Relaxed structures: Bi4Sb2Te9

Sheets with different numbers of (001) layers were taken from layered Bi4Sb2Te9, stacked as in the bulk. Indices refer to the conventional cell of the ordered crystal (Cm). On the hexagonal axes of the simpler crystal in which Sb and Bi aren't told apart, (001) is of the type {0001}. Each sheet stands free in vacuum, and its atoms and in-plane lattice relaxed.

A sheet of Bi4Sb2Te9 (Cm), 1 layer, relaxed in PBE+D3(BJ):
15
Lattice="11.4217 0.0025 0 -0.8139 4.232 0 0 0 20.538" pbc="T T F"
Te 4.893 0.941 6.528
Te 0.824 2.353 6.527
Te 8.161 3.764 6.501
Bi 2.45 0.471 8.298
Bi 9.786 1.882 8.264
Bi 5.728 3.296 8.281
Te 7.345 1.413 10.349
Te 10.586 4.23 10.338
Te 3.282 2.825 10.353
Sb 4.904 0.943 12.316
Sb 8.132 3.758 12.319
Bi 0.821 2.352 12.36
Te 9.696 1.865 14.033
Te 5.712 3.293 13.992
Te 2.542 0.489 14.078

A sheet of Bi4Sb2Te9 (Cm), 2 layers, relaxed in PBE+D3(BJ):
30
Lattice="11.459 0.0015 0 -0.817 4.2477 0 0 0 30.603" pbc="T T F"
Te 4.906 0.944 6.508
Te 0.827 2.362 6.509
Te 8.182 3.776 6.47
Bi 9.809 1.887 8.224
Bi 5.742 3.307 8.247
Bi 2.452 0.472 8.273
Te 7.37 1.418 10.319
Te 3.304 2.838 10.319
Te 10.611 4.243 10.293
Sb 4.921 0.946 12.274
Bi 0.818 2.36 12.293
Sb 8.152 3.77 12.274
Te 2.53 0.487 14.02
Te 9.745 1.874 13.985
Te 5.729 3.304 13.96
Te 0.005 0.001 16.592
Te 7.352 1.414 16.642
Te 3.299 2.837 16.656
Bi 4.919 0.946 18.435
Bi 0.816 2.359 18.37
Bi 8.208 3.781 18.388
Te 2.429 0.467 20.438
Te 9.825 1.89 20.443
Te 5.76 3.31 20.463
Sb 7.388 1.421 22.42
Sb 10.62 4.245 22.414
Bi 3.288 2.835 22.455
Te 0.727 2.342 24.117
Te 8.194 3.778 24.085
Te 5.01 0.964 24.166
